Relaxed structures: Ni2AuZn

One point defect at a time was put into Ni2AuZn: Ni vacancy; Au vacancy. The perfect cell has 32 atoms. Its lattice was held, and the atoms relaxed.

A neutral Ni vacancy in Ni2AuZn (P4/mmm), 32-atom cell, spin-polarized, relaxed in PBEsol:
{"group": "Immm", "cell": {"a": 7.505, "b": 7.505, "c": 14.363}, "sites": [["Au", "8m", 0.2431, 0.5, 0.3797], ["Au", "8m", 0.2497, 0, 0.3735], ["Ni", "2a", 0, 0, 0], ["Ni", "2c", 0, 0, 0.5], ["Ni", "2d", 0, 0.5, 0], ["Ni", "4i", 0, 0, 0.248], ["Ni", "4j", 0, 0.5, 0.2519], ["Ni", "8k", 0.25, 0.25, 0.25], ["Ni", "8n", 0.2422, 0.2552, 0], ["Zn", "8l", 0, 0.2483, 0.1265], ["Zn", "8l", 0, 0.2498, 0.3772]]}

A neutral Ni vacancy in Ni2AuZn (P4/mmm), 32-atom cell, spin-polarized, relaxed in r2SCAN (doubtful):
{"group": "Immm", "cell": {"a": 7.519, "b": 7.519, "c": 14.523}, "sites": [["Au", "8m", 0.2446, 0, 0.1209], ["Au", "8m", 0.2499, 0, 0.3738], ["Ni", "2b", 0, 0.5, 0.5], ["Ni", "2c", 0, 0, 0.5], ["Ni", "2d", 0, 0.5, 0], ["Ni", "4i", 0, 0, 0.2477], ["Ni", "4j", 0, 0.5, 0.2509], ["Ni", "8k", 0.25, 0.25, 0.25], ["Ni", "8n", 0.2405, 0.2455, 0.5], ["Zn", "8l", 0, 0.2497, 0.1225], ["Zn", "8l", 0, 0.2517, 0.3726]]}

A neutral Au vacancy in Ni2AuZn (P4/mmm), 32-atom cell, spin-polarized, relaxed in PBEsol:
{"group": "I4/mmm", "cell": {"a": 7.505, "c": 14.363}, "sites": [["Au", "2b", 0, 0, 0.5], ["Au", "4c", 0, 0.5, 0], ["Au", "4d", 0, 0.5, 0.25], ["Au", "4e", 0, 0, 0.2501], ["Ni", "16n", 0, 0.242, 0.1217], ["Ni", "16n", 0, 0.2504, 0.3759], ["Zn", "8f", 0.25, 0.25, 0.25], ["Zn", "8h", 0.2419, 0.2419, 0]]}
